HgZrCO (P3m1)

The starting structure is that of InN (P6_3mc), with In replaced by equal parts of Hg and Zr and N replaced by equal parts of C and O in one ordered arrangement.

How was it computed?
VASP relaxed the cell in PBEsol, with PBE PAW potentials (C, O, Zr_sv, Hg), a 520 eV cutoff, Gaussian smearing of 0.02 eV. That geometry also served for the hybrid HSE06@PBE (GPAW). A copy was also relaxed with the machine-learned potential MACE-MPA-0.

Computing times, on virtual CPUs of a shared server
Method | k-points | One run
PBEsol (VASP) | 9×9×5 | not given
mBJ (VASP) | 9×9×5 | not given
HSE06@PBE (GPAW) | 5×5×3 | 86 s on 2 CPUs
MACE-MPA-0 | n/a | under 1 s on 1 CPU
One run is the wall time to compute the 4-atom cell from scratch, at fixed geometry with those k-points, plus any analysis of its bands, orbitals and charges, which differs between methods.

A machine-learned potential finds that this structure, once disturbed, distorts and gains at least 47 meV per atom. The HSE06@PBE k-mesh misses a band edge, which was reached by a step of 0.24 eV along the PBEsol bands. Spin-orbit coupling is left out of the properties listed below, though the crystal holds Hg. The formation energy's elemental references include diamond-cubic C.

What does the calculation predict?
Band gap (eV): PBEsol gives 0.14, HSE06@PBE gives 0.95
Formation energy (eV/atom): PBEsol gives −0.540, MACE-MPA-0 gives −0.557
Volume per atom (Å³): PBEsol gives 17.04, MACE-MPA-0 gives 17.22
Highest TO phonon at Γ (cm⁻¹): PBEsol gives 620, MACE-MPA-0 gives 548

mBJ in the program VASP disagrees on the band gap, giving 1.41 eV.

What is known of its stability?
At 0 K, PBEsol finds it unstable, with imaginary vibration at the zone centre (down to 43i cm⁻¹).

Where are the atoms?
data_HgZrCO
_symmetry_space_group_name_H-M 'P3m1'
_symmetry_Int_Tables_number 156
_cell_length_a 3.634
_cell_length_b 3.634
_cell_length_c 5.96
_cell_angle_alpha 90
_cell_angle_beta 90
_cell_angle_gamma 120
loop_
_atom_site_label
_atom_site_fract_x
_atom_site_fract_y
_atom_site_fract_z
C1 0 0 0.3952
O1 0.3333 0.6667 0.8264
Zr1 0.3333 0.6667 0.499
Hg1 0 0 0.0393